Hf3V3C4 (P3m1)

Hf3V3C4 was modelled from Hf3Ti3C4 (P3m1; itself made from Ti3C2 by substitution) by replacing Ti by V.

We optimised the atoms and lattice with plane-wave r2SCAN in VASP, keeping the symmetry. For comparison we relaxed it with PBEsol (VASP) and the machine-learned potential MACE-MPA-0.

Computing times, on virtual CPUs of a shared server
Method | k-points | One run
r2SCAN (VASP) | 11×11×2 | not given
r2SCAN (GPAW) | 11×11×2 | 4.4 min on 6 CPUs
PBEsol (VASP) | 11×11×2 | not given
r2SCAN+rVV10 (VASP) | 11×11×2 | not given
MACE-MPA-0 | n/a | under 1 s on 1 CPU
One run is the wall time to compute the 10-atom cell from scratch, at fixed geometry with those k-points, plus any analysis of its bands, orbitals and charges, which differs between methods.

A machine-learned potential finds that this structure, once disturbed, distorts and gains at least 83 meV per atom. The density of states is a broadened average over interpolated bands, and can be 20% or more from the value at the Fermi level itself. The formation energy's elemental references include diamond-cubic C.

data_Hf3V3C4
_symmetry_space_group_name_H-M 'P3m1'
_symmetry_Int_Tables_number 156
_cell_length_a 3.14
_cell_length_b 3.14
_cell_length_c 14.94
_cell_angle_alpha 90
_cell_angle_beta 90
_cell_angle_gamma 120
loop_
_atom_site_label
_atom_site_fract_x
_atom_site_fract_y
_atom_site_fract_z
C1 0.6667 0.3333 0.9247
C2 0.3333 0.6667 0.3996
C3 0.6667 0.3333 0.5592
C4 0.3333 0.6667 0.1156
V1 0.6667 0.3333 0.3403
V2 0.6667 0.3333 0.1777
V3 0 0 0.4821
Hf1 0.3333 0.6667 0.8435
Hf2 0.3333 0.6667 0.6399
Hf3 0 0 0.0175

At 0 K, MACE-MPA-0 finds it unstable, with imaginary vibration at the zone centre (down to 52i cm⁻¹).

Property | r2SCAN | PBEsol | MACE-MPA-0
Formation energy (eV/atom) | −0.614 | −0.525 | −0.461
Volume per atom (Å³) | 12.76 | 12.51 | 13.20
Density of states at E_F (states/eV per atom) | 0.35 | 0.51 | n/a

It has no band gap in r2SCAN, and the states at the Fermi level are mainly V d and Hf d.